Relaxed structures: Ta2W

In Ta2W, every Ta atom was replaced by Ti, V, Nb or Hf. Each began in the structure of Ta2W, and the atoms and the lattice relaxed within its symmetry.

Ta2W (I4/mmm), relaxed in LDA+SOC (VASP):
{"group": "I4/mmm", "cell": {"a": 3.202, "c": 9.71}, "sites": [["Ta", "4e", 0, 0, 0.3384], ["W", "2a", 0, 0, 0]]}

Ta2W (I4/mmm), relaxed in rMS-RPBEl (VASP):
{"group": "I4/mmm", "cell": {"a": 3.233, "c": 9.795}, "sites": [["Ta", "4e", 0, 0, 0.339], ["W", "2a", 0, 0, 0]]}

Ta2W (I4/mmm), relaxed in HSE06 (our DFT code):
{"group": "I4/mmm", "cell": {"a": 3.243, "c": 9.828}, "sites": [["Ta", "4e", 0, 0, 0.3404], ["W", "2a", 0, 0, 0]]}

Ti2W (I4/mmm), relaxed in rMS-RPBEl (VASP):
{"group": "I4/mmm", "cell": {"a": 3.224, "c": 9.586}, "sites": [["Ti", "4e", 0, 0, 0.3469], ["W", "2a", 0, 0, 0]]}

Ti2W (I4/mmm), relaxed in HSE06 (our DFT code):
{"group": "I4/mmm", "cell": {"a": 3.229, "c": 9.584}, "sites": [["Ti", "4e", 0, 0, 0.3503], ["W", "2a", 0, 0, 0]]}

V2W (I4/mmm), relaxed in LDA+SOC (VASP):
{"group": "I4/mmm", "cell": {"a": 3.002, "c": 8.971}, "sites": [["V", "4e", 0, 0, 0.3312], ["W", "2a", 0, 0, 0]]}

V2W (I4/mmm), relaxed in r2SCAN+SOC (our DFT code):
{"group": "I4/mmm", "cell": {"a": 3.048, "c": 9.079}, "sites": [["V", "4e", 0, 0, 0.3323], ["W", "2a", 0, 0, 0]]}

V2W (I4/mmm), relaxed in rMS-RPBEl (VASP):
{"group": "I4/mmm", "cell": {"a": 3.051, "c": 9.086}, "sites": [["V", "4e", 0, 0, 0.3323], ["W", "2a", 0, 0, 0]]}

Nb2W (I4/mmm), relaxed in rMS-RPBEl (VASP):
{"group": "I4/mmm", "cell": {"a": 3.232, "c": 9.806}, "sites": [["Nb", "4e", 0, 0, 0.3378], ["W", "2a", 0, 0, 0]]}

Hf2W (I4/mmm), relaxed in r2SCAN (our DFT code):
{"group": "I4/mmm", "cell": {"a": 3.384, "c": 10.437}, "sites": [["Hf", "4e", 0, 0, 0.3517], ["W", "2a", 0, 0, 0]]}

Hf2W (I4/mmm), relaxed in PBEsol (our DFT code):
{"group": "I4/mmm", "cell": {"a": 3.347, "c": 10.317}, "sites": [["Hf", "4e", 0, 0, 0.3497], ["W", "2a", 0, 0, 0]]}

Hf2W (I4/mmm), relaxed in r2SCAN+SOC (our DFT code):
{"group": "I4/mmm", "cell": {"a": 3.383, "c": 10.427}, "sites": [["Hf", "4e", 0, 0, 0.3515], ["W", "2a", 0, 0, 0]]}

Hf2W (I4/mmm), relaxed in rMS-RPBEl (VASP):
{"group": "I4/mmm", "cell": {"a": 3.36, "c": 10.422}, "sites": [["Hf", "4e", 0, 0, 0.3511], ["W", "2a", 0, 0, 0]]}

Hf2W (I4/mmm), relaxed in HSE06 (our DFT code):
{"group": "I4/mmm", "cell": {"a": 3.394, "c": 10.609}, "sites": [["Hf", "4e", 0, 0, 0.3555], ["W", "2a", 0, 0, 0]]}

V2W (I4/mmm), held on the lattice of Ta2W, relaxed in r2SCAN (our DFT code):
{"group": "I4/mmm", "cell": {"a": 3.243, "c": 9.831}, "sites": [["V", "4e", 0, 0, 0.3402], ["W", "2a", 0, 0, 0]]}

V2W (I4/mmm), held on the lattice of Ta2W, relaxed in PBEsol (our DFT code):
{"group": "I4/mmm", "cell": {"a": 3.223, "c": 9.765}, "sites": [["V", "4e", 0, 0, 0.3399], ["W", "2a", 0, 0, 0]]}

V2W (I4/mmm), held on the lattice of Ta2W, relaxed in r2SCAN+SOC (our DFT code):
{"group": "I4/mmm", "cell": {"a": 3.243, "c": 9.832}, "sites": [["V", "4e", 0, 0, 0.3398], ["W", "2a", 0, 0, 0]]}

V2W (I4/mmm), held on the lattice of Ta2W, relaxed in rMS-RPBEl (VASP):
{"group": "I4/mmm", "cell": {"a": 3.233, "c": 9.795}, "sites": [["V", "4e", 0, 0, 0.3394], ["W", "2a", 0, 0, 0]]}

V2W (I4/mmm), held on the lattice of Ta2W, relaxed in HSE06 (our DFT code):
{"group": "I4/mmm", "cell": {"a": 3.243, "c": 9.827}, "sites": [["V", "4e", 0, 0, 0.3393], ["W", "2a", 0, 0, 0]]}
